Relaxed structures: SnGe7

In SnGe7, every Sn atom was replaced by Si or Pb. Each began in the structure of SnGe7, and the atoms and the lattice relaxed within its symmetry.

SiGe7 (Pmm2), relaxed in PBE (GPAW):
{"group": "Pmm2", "cell": {"a": 4.042, "b": 13.301, "c": 6.984}, "sites": [["Ge", "2g", 0, 0.0936, 0.667], ["Ge", "2g", 0, 0.1523, 0.3276], ["Ge", "2g", 0, 0.3409, 0.3321], ["Ge", "2g", 0, 0.4056, 0.666], ["Ge", "2h", 0.5, 0.1549, 0.8385], ["Ge", "2h", 0.5, 0.3429, 0.8347], ["Ge", "2h", 0.5, 0.4062, 0.168], ["Si", "2h", 0.5, 0.0902, 0.1661]]}

PbGe7 (Pmm2), relaxed in PBE (GPAW):
{"group": "Pmm2", "cell": {"a": 4.171, "b": 13.739, "c": 7.267}, "sites": [["Ge", "2g", 0, 0.0945, 0.6625], ["Ge", "2g", 0, 0.1735, 0.356], ["Ge", "2g", 0, 0.3549, 0.3401], ["Ge", "2g", 0, 0.4091, 0.6719], ["Ge", "2h", 0.5, 0.1617, 0.8112], ["Ge", "2h", 0.5, 0.346, 0.8289], ["Ge", "2h", 0.5, 0.4073, 0.1635], ["Pb", "2h", 0.5, 0.1055, 0.1659]]}
